Monoclinic YInB2N4 from first principles

This crystal was modelled from YScGa2N4 (Cm; itself made from ScN by substitution) by replacing Sc by In, then replacing Ga by B.

How was it computed?
Our DFT code relaxed the cell in PBE, with our DFT code's soft PAW datasets, plane waves to 420 eV, Gaussian smearing of 0.02 eV. That geometry also served for the hybrid HSE06@PBE (GPAW). A copy was also relaxed with the machine-learned potential PET-OMat-S.

Computing times, on virtual CPUs of a shared Intel Xeon (Granite Rapids) server
Method | k-points | One run
PBE (our DFT code) | 8×8×4 | 59 s on 1 CPU
r2SCAN (our DFT code) | 8×8×4 | 73 s on 1 CPU
HSE06@PBE (GPAW) | 4×4×2 | not given
PET-OMat-S | n/a | under 1 s on 1 CPU
One run is the wall time to compute the 8-atom cell from scratch, at fixed geometry with those k-points, plus any analysis of its bands, orbitals and charges, which differs between methods.

An atom moved by 1.1 Å as the cell relaxed, so its bonds may not be those that it was built with. The cell's proportions changed by 51% as it relaxed.

Where are the atoms?
The crystal is monoclinic, Cm (No. 8), with a = 12.486 Å, b = 2.880 Å, c = 6.497 Å, β = 118.4°. Its sites are N 2a (0.0499, 0, 0.351), 2a (0.8634, 0, 0.767), 2a (0.6696, 0, 0.974), 2a (0.3569, 0, 0.225); In 2a (0.0450, 0, 0.984); B 2a (0.7938, 0, 0.154), 2a (0.4874, 0, 0.318); Y 2a (0.2339, 0, 0.727).

What is known of its stability?
At 0 K, PBE finds no imaginary vibration at the zone centre, though PET-OMat-S finds it unstable, with imaginary vibration in a supercell of 64 atoms (down to 31i cm⁻¹).

What does the calculation predict?
Property | PBE | HSE06@PBE | PET-OMat-S
Band gap (eV) | 0.69 | 1.86 | n/a
Formation energy (eV/atom) | −0.402 | n/a | −0.487
Volume per atom (Å³) | 12.84 | n/a | 12.82
Bulk modulus (GPa) | 84 | n/a | 112
Harmonic-mean electron mass (m_e) | 0.443 | n/a | n/a
Shear modulus (GPa) | 33 | n/a | 36

In PBE the gap is nearly direct; the valence edge is mainly N p.